Zr2RuZn (P4/mmm)

The starting structure is a calculated one from the Alexandria database (agm003192978).

Method
r2SCAN: meta-GGA DFT (our DFT code), gave the structure
HSE06: hybrid DFT (our DFT code), at the r2SCAN geometry
PBEsol: plane-wave DFT (our DFT code), relaxed for itself
PET-MAD-S 1.6: machine-learned potential, relaxed for itself

Computing times, on virtual CPUs of a shared AMD EPYC server
Method | k-points | One run
r2SCAN (our DFT code) | 12×12×6 | 30 s on 1 CPU
r2SCAN (VASP) | 12×12×6 | not given
PBEsol (our DFT code) | 12×12×6 | 25 s on 1 CPU
TASK (VASP) | 12×12×6 | not given
r2SCAN+D3(BJ)-ATM (our DFT code) | 12×12×6 | 27 s on 1 CPU
HSE06 (our DFT code) | 11×11×6 | 32 s on 6 CPUs
HISS (our DFT code) | 11×11×6 | 32 s on 6 CPUs
PET-MAD-S 1.6 | n/a | under 1 s on 1 CPU
PBEsol+DMFT (w2dynamics) | 10×10×6 | not given
One run is the wall time to compute the 4-atom cell from scratch, at fixed geometry with those k-points, plus any analysis of its bands, orbitals and charges, which differs between methods. DMFT's k-points and times are for primitive cells, which can have fewer atoms, and one run covers its bands and all the iterations of its loop.

The Fermi velocity is from interpolated bands, which at times puts it 10 to 20% too low. HSE06 tends to make a metal's bands too wide and its moments too large, so a GGA is often nearer to measurement. The density of states is a broadened average over interpolated bands, and can be 20% or more from the value at the Fermi level itself.

Properties
Property | r2SCAN | HSE06 | PBEsol | PET-MAD-S 1.6
Formation energy (eV/atom) | −0.492 | n/a | −0.438 | −0.450
Volume per atom (Å³) | 17.86 | n/a | 17.39 | 17.91
Bulk modulus (GPa) | n/a | n/a | 149 | 117
Density of states at E_F (states/eV per atom) | 0.40 | 0.24 | 0.50 | n/a
Shear modulus (GPa) | n/a | n/a | 56 | 30
Debye temperature from elasticity (K) | n/a | n/a | 333 | 248
Highest phonon at Γ (cm⁻¹) | n/a | n/a | 227 | 202
Mean Fermi velocity (10⁵ m/s) | 3.7 | 4.3 | 3.5 | n/a

It has no band gap in r2SCAN, and the states at the Fermi level are mainly Zr d and Ru d. It has none in HSE06 or HISS either. With 16×16×8 k-points in place of 12×12×6, r2SCAN gives a mean Fermi velocity of 4.0 × 10⁵ m/s. Dynamical mean-field theory (PBEsol+DMFT in w2dynamics; U = 4.7 eV and J = 0.62 eV on Ru d) describes the paramagnet at 600 K. Such results depend on U and J. The paramagnet is a Fermi liquid. It has a mass enhancement of 1.1 and no large unscreened d moment.

Stability
At 0 K, PBEsol finds no imaginary vibration at the zone centre.

Structure
The crystal is tetragonal (P4/mmm). Its primitive cell in POSCAR format:
Zr2RuZn
1.0
3.2735 0 0
0 3.2735 0
0 0 6.6657
Zn Zr Ru
1 2 1
Direct
0.5 0.5 0.5
0 0 0.2435
0 0 0.7565
0.5 0.5 0